ErNb (P-6m2)

This crystal was modelled from ErHf (P-6m2; itself made from Er by substitution) by replacing Hf by Nb.

Method
We optimised the atoms and lattice with plane-wave PBEsol in our DFT code, keeping the symmetry. We then ran PBEsol+U (VASP; U = 6 eV on Er f) on the result. For comparison we relaxed it with the machine-learned potential PET-OMat-S.

Computing times, on virtual CPUs of a shared Intel Xeon (Granite Rapids) server
Method | k-points | One run
PBEsol (our DFT code) | 14×14×8 | 79 s on 2 CPUs
PBEsol+U (VASP) | 14×14×8 | not given
r2SCAN+D3(BJ) (our DFT code) | 14×14×8 | 93 s on 2 CPUs
PET-OMat-S | n/a | under 1 s on 1 CPU
One run is the wall time to compute the 2-atom cell from scratch, at fixed geometry with those k-points, plus any analysis of its bands, orbitals and charges, which differs between methods.

A machine-learned potential finds that this structure, once disturbed, distorts and gains at least 29 meV per atom. The density of states is a broadened average over interpolated bands, and can be 20% or more from the value at the Fermi level itself. PBEsol: Without U the 4f levels lie too near the Fermi level. PBEsol+U: An open 4f shell can settle in one of several states. The Fermi velocity is from interpolated bands, which at times puts it 10 to 20% too low. The spins were started parallel, and another order may lie lower.

Structure
data_ErNb
_symmetry_space_group_name_H-M 'P-6m2'
_symmetry_Int_Tables_number 187
_cell_length_a 3.085
_cell_length_b 3.085
_cell_length_c 5.178
_cell_angle_alpha 90
_cell_angle_beta 90
_cell_angle_gamma 120
loop_
_atom_site_label
_atom_site_fract_x
_atom_site_fract_y
_atom_site_fract_z
Er1 0 0 0.5
Nb1 0.6667 0.3333 0

Properties
Property | PBEsol | PBEsol+U | PET-OMat-S
Formation energy (eV/atom) | 0.414 | n/a | 0.394
Spin moment per atom (μB) | 1.31 | 1.51 | n/a
Volume per atom (Å³) | 21.34 | n/a | 22.98
Bulk modulus (GPa) | n/a | n/a | 82
Density of states at E_F (states/eV per atom) | 3.86 | 1.20 | n/a
Mean Fermi velocity (10⁵ m/s) | 1.2 | 3.1 | n/a

It has no band gap in PBEsol, and the states at the Fermi level are mainly Er f.

Stability
At 0 K, PET-OMat-S finds it unstable, with imaginary vibration in a supercell of 64 atoms (down to 67i cm⁻¹). In PBEsol it is unstable against its elements.